Relaxed structures: FeCoB2

The amount of Cu in FeCoB2 was varied, by putting it in place of one Co atom in cells of 32 and 16 atoms. In each cell the atoms and the lattice relaxed.

Cu substituting for Co in FeCoB2 (I-4m2), 12.5% Cu, spin-polarized, relaxed in PBEsol:
32
Lattice="-5.8405 -0.0001 0 0.0001 5.8077 0.0002 1.4602 1.4517 -7.2897" pbc="T T T"
Cu -1.461 2.904 -6.596
Co -4.38 2.904 -6.475
Co -4.38 5.807 -6.506
Co -1.46 5.807 -6.482
B -2.955 1.432 -6.014
B 0.035 1.432 -6.014
B -2.955 4.375 -6.014
B 0.035 4.375 -6.013
B -2.886 5.808 -4.958
B -0.034 5.808 -4.957
B -2.965 2.903 -4.937
B 0.045 2.904 -4.937
Fe -1.459 1.516 -4.473
Fe -1.46 4.29 -4.472
Fe -4.381 1.415 -4.431
Fe -4.38 4.394 -4.427
Fe -2.933 2.92 -2.841
Fe 0.013 2.913 -2.842
Fe -2.892 5.791 -2.844
Fe -0.028 5.799 -2.844
B -4.395 1.441 -2.328
B -1.446 1.463 -2.342
B -1.462 4.344 -2.315
B -4.378 4.367 -2.3
B -2.917 1.451 -1.364
B -0.003 1.451 -1.261
B -0.003 4.356 -1.256
B -2.917 4.356 -1.24
Co -4.381 2.892 -0.786
Co -1.46 2.891 -0.789
Co -4.38 5.82 -0.794
Co -1.46 5.82 -0.782

Cu substituting for Co in FeCoB2 (I-4m2), 25% Cu, spin-polarized, relaxed in PBEsol:
16
Lattice="-2.9382 2.8991 0 -2.9362 -2.897 0 -1.4681 -1.4485 7.292" pbc="T T T"
Cu -2.938 1.45 0.678
Co -2.937 -1.448 0.827
B -4.406 0.002 1.305
B -1.469 0.001 1.306
B -4.322 -1.45 2.383
B -1.551 -1.446 2.383
Fe -5.87 -0.103 2.827
Fe -2.942 0.106 2.827
Fe -4.36 -1.46 4.451
Fe -1.514 -1.436 4.451
B -5.887 -0.022 4.957
B -2.925 0.025 4.957
B -4.406 0.002 5.922
B -4.405 -2.897 6.042
Co -5.874 -1.447 6.501
Co -2.937 -1.448 6.517
